Relaxed structures: NiAg2Al5

In NiAg2Al5, every Ag atom was replaced by Cu or Rh. Each began in the structure of NiAg2Al5, and the atoms and the lattice relaxed within its symmetry.

NiCu2Al5 (Pmm2), held on the lattice of NiAg2Al5, relaxed in PBEsol (VASP):
{"group": "Pmm2", "cell": {"a": 2.988, "b": 3.789, "c": 10.752}, "sites": [["Al", "1a", 0, 0, 0.2793], ["Al", "1a", 0, 0, 0.7442], ["Al", "1a", 0, 0, 0.9952], ["Al", "1d", 0.5, 0.5, 0.1295], ["Al", "1d", 0.5, 0.5, 0.6005], ["Cu", "1d", 0.5, 0.5, 0.3724], ["Cu", "1d", 0.5, 0.5, 0.8667], ["Ni", "1a", 0, 0, 0.5122]]}
